Computed properties of CuSiP2 (P-4m2)

CuSiP2 was derived from NiSiP2 (P-4m2) by replacing Ni by Cu.

Method
Structure relaxed by r2SCAN in our DFT code. Relaxed separately: PBEsol (our DFT code).

Computing times, on virtual CPUs of a shared AMD EPYC server
Method | k-points | One run
r2SCAN (our DFT code) | 10×10×6 | 27 s on 1 CPU
PBEsol (our DFT code) | 10×10×6 | 23 s on 1 CPU
r2SCAN-L (VASP) | 10×10×6 | not given
revTPSS (VASP) | 10×10×6 | not given
HSE06 (our DFT code) | 8×8×5 | 44 s on 2 CPUs
HISS (our DFT code) | 8×8×5 | 44 s on 2 CPUs
One run is the wall time to compute the 4-atom cell from scratch, at fixed geometry with those k-points, plus any analysis of its bands, orbitals and charges, which differs between methods.

The formation energy's elemental references include orthorhombic P. The plasma energy is the unscreened one, from the bands' slopes on the Fermi surface, which was sampled on a fine grid of its own, and not on the k-mesh. It is not the plasmon's energy, which is shifted by transitions between bands. Among metals that have been measured, Drude fits to optical data mostly come within 10% of such values for simple and noble metals. They are up to about 40% lower for transition metals and their compounds, and lower still for strongly correlated ones. The mean over directions is a root mean square, and can be far from the value in any one direction: here the values in the basal plane and along c differ by a factor of up to 1.6. The resistivity is only the part that phonons cause in a perfect, ordered crystal, by the Boltzmann equation with harmonic phonons and no thermal expansion. In tests, half of 74 compounds measured 1.1 to 2 times r2SCAN's value, or 1.2 to 2.1 times PBEsol's, in part from their defects. A quarter measured more, carbides often several times as much, and a few about a third less than was computed. The mean over directions is the inverse of the mean conductivity, and is near a polycrystal's value.

Structure
The crystal is tetragonal (P-4m2). Its primitive cell in POSCAR format:
CuSiP2
1.0
3.5328 0 0
0 3.5328 0
0 0 5.6336
Si P Cu
1 2 1
Direct
0.5 0.5 0.5
0 0.5 0.2515
0.5 0 0.7485
0 0 0

Stability
At 0 K, r2SCAN finds no imaginary vibration in a supercell of 128 atoms.

Properties
Property | r2SCAN | PBEsol
Formation energy (eV/atom) | −0.213 | −0.178
Volume per atom (Å³) | 17.58 | 17.34
Resistivity from phonons at 300 K (mean over directions), in μΩ cm | 26.2 | 28.7
Drude plasma energy (mean over directions), in eV | 3.79 | 3.84

It has no band gap in r2SCAN, and the states at the Fermi level are mainly P p and Cu d. It has none in HSE06 or HISS either.